Relaxed structures: MoSe2

Biaxial strain was applied to MoSe2 in the (0001) plane. Positive strain is tensile. The atoms and the rest of the lattice relaxed, so that the only stress is the imposed one.

MoSe2 (R3m), relaxed in PBE+D3(BJ) (VASP):
{"group": "R3m", "cell": {"a": 3.284, "c": 18.982}, "sites": [["Mo", "3a", 0, 0, 0.6668], ["Se", "3a", 0, 0, 0.2453], ["Se", "3a", 0, 0, 0.4215]]}

MoSe2 (R3m), relaxed in LDA (GPAW):
{"group": "R3m", "cell": {"a": 3.251, "c": 18.99}, "sites": [["Mo", "3a", 0, 0, 0.3332], ["Se", "3a", 0, 0, 0.5795], ["Se", "3a", 0, 0, 0.7536]]}

MoSe2 (R3m), relaxed in rev-vdW-DF2 (CP2K):
{"group": "R3m", "cell": {"a": 3.334, "c": 19.693}, "sites": [["Mo", "3a", 0, 0, 0.6668], ["Se", "3a", 0, 0, 0.2479], ["Se", "3a", 0, 0, 0.419]]}

MoSe2 (R3m), -1.5% biaxial strain in the (0001) plane, relaxed in PBE+D3(BJ) (VASP):
{"group": "R3m", "cell": {"a": 3.234, "c": 19.16}, "sites": [["Mo", "3a", 0, 0, 0.3332], ["Se", "3a", 0, 0, 0.5783], ["Se", "3a", 0, 0, 0.7548]]}

MoSe2 (R3m), -1.5% biaxial strain in the (0001) plane, relaxed in LDA (GPAW):
{"group": "R3m", "cell": {"a": 3.202, "c": 19.215}, "sites": [["Mo", "3a", 0, 0, 0.6668], ["Se", "3a", 0, 0, 0.2464], ["Se", "3a", 0, 0, 0.4204]]}

MoSe2 (R3m), -1.5% biaxial strain in the (0001) plane, relaxed in rev-vdW-DF2 (CP2K):
{"group": "R3m", "cell": {"a": 3.284, "c": 19.893}, "sites": [["Mo", "3a", 0, 0, 0.3332], ["Se", "3a", 0, 0, 0.581], ["Se", "3a", 0, 0, 0.7521]]}

MoSe2 (R3m), -0.75% biaxial strain in the (0001) plane, relaxed in PBE+D3(BJ) (VASP):
{"group": "R3m", "cell": {"a": 3.259, "c": 19.071}, "sites": [["Mo", "3a", 0, 0, 0.6668], ["Se", "3a", 0, 0, 0.2453], ["Se", "3a", 0, 0, 0.4216]]}

MoSe2 (R3m), -0.75% biaxial strain in the (0001) plane, relaxed in LDA (GPAW):
{"group": "R3m", "cell": {"a": 3.227, "c": 19.101}, "sites": [["Mo", "3a", 0, 0, 0.6668], ["Se", "3a", 0, 0, 0.2464], ["Se", "3a", 0, 0, 0.4204]]}

MoSe2 (R3m), -0.75% biaxial strain in the (0001) plane, relaxed in rev-vdW-DF2 (CP2K):
{"group": "R3m", "cell": {"a": 3.309, "c": 19.794}, "sites": [["Mo", "3a", 0, 0, 0.6668], ["Se", "3a", 0, 0, 0.2479], ["Se", "3a", 0, 0, 0.419]]}

MoSe2 (R3m), +0.75% biaxial strain in the (0001) plane, relaxed in PBE+D3(BJ) (VASP):
{"group": "R3m", "cell": {"a": 3.308, "c": 18.894}, "sites": [["Mo", "3a", 0, 0, 0.6668], ["Se", "3a", 0, 0, 0.2454], ["Se", "3a", 0, 0, 0.4215]]}

MoSe2 (R3m), +0.75% biaxial strain in the (0001) plane, relaxed in LDA (GPAW):
{"group": "R3m", "cell": {"a": 3.276, "c": 18.877}, "sites": [["Mo", "3a", 0, 0, 0.6668], ["Se", "3a", 0, 0, 0.2463], ["Se", "3a", 0, 0, 0.4205]]}

MoSe2 (R3m), +0.75% biaxial strain in the (0001) plane, relaxed in rev-vdW-DF2 (CP2K):
{"group": "R3m", "cell": {"a": 3.359, "c": 19.599}, "sites": [["Mo", "3a", 0, 0, 0.3332], ["Se", "3a", 0, 0, 0.5811], ["Se", "3a", 0, 0, 0.7521]]}

MoSe2 (R3m), +1.5% biaxial strain in the (0001) plane, relaxed in PBE+D3(BJ) (VASP):
{"group": "R3m", "cell": {"a": 3.333, "c": 18.808}, "sites": [["Mo", "3a", 0, 0, 0.6668], ["Se", "3a", 0, 0, 0.2454], ["Se", "3a", 0, 0, 0.4214]]}

MoSe2 (R3m), +1.5% biaxial strain in the (0001) plane, relaxed in LDA (GPAW):
{"group": "R3m", "cell": {"a": 3.3, "c": 18.771}, "sites": [["Mo", "3a", 0, 0, 0.6668], ["Se", "3a", 0, 0, 0.2463], ["Se", "3a", 0, 0, 0.4206]]}

MoSe2 (R3m), +1.5% biaxial strain in the (0001) plane, relaxed in r2SCAN+rVV10 (VASP):
{"group": "R3m", "cell": {"a": 3.362, "c": 19.424}, "sites": [["Mo", "3a", 0, 0, 0.6668], ["Se", "3a", 0, 0, 0.2489], ["Se", "3a", 0, 0, 0.4179]]}

MoSe2 (R3m), +1.5% biaxial strain in the (0001) plane, relaxed in rev-vdW-DF2 (CP2K):
{"group": "R3m", "cell": {"a": 3.384, "c": 19.503}, "sites": [["Mo", "3a", 0, 0, 0.3332], ["Se", "3a", 0, 0, 0.5811], ["Se", "3a", 0, 0, 0.7521]]}

MoSe2 (R3m), +1.5% biaxial strain in the (0001) plane, other dimensions held, relaxed in PBE+D3(BJ) (VASP):
{"group": "R3m", "cell": {"a": 3.333, "c": 18.982}, "sites": [["Mo", "3a", 0, 0, 0.6668], ["Se", "3a", 0, 0, 0.2461], ["Se", "3a", 0, 0, 0.4207]]}

MoSe2 (R3m), +1.5% biaxial strain in the (0001) plane, other dimensions held, relaxed in LDA (GPAW):
{"group": "R3m", "cell": {"a": 3.3, "c": 18.99}, "sites": [["Mo", "3a", 0, 0, 0.6668], ["Se", "3a", 0, 0, 0.2472], ["Se", "3a", 0, 0, 0.4196]]}

MoSe2 (R3m), +1.5% biaxial strain in the (0001) plane, other dimensions held, relaxed in rev-vdW-DF2 (CP2K):
{"group": "R3m", "cell": {"a": 3.384, "c": 19.697}, "sites": [["Mo", "3a", 0, 0, 0.3332], ["Se", "3a", 0, 0, 0.5818], ["Se", "3a", 0, 0, 0.7513]]}
